Relaxed structures: MnFe2

In MnFe2, every Fe atom was replaced by Co or Ni. Each began in the structure of MnFe2, and the atoms and the lattice relaxed within its symmetry.

MnCo2 (P-3m1), relaxed in PBEsol (VASP):
{"group": "P-3m1", "cell": {"a": 2.414, "c": 5.933}, "sites": [["Co", "2d", "1/3", "2/3", 0.3293], ["Mn", "1a", 0, 0, 0]]}
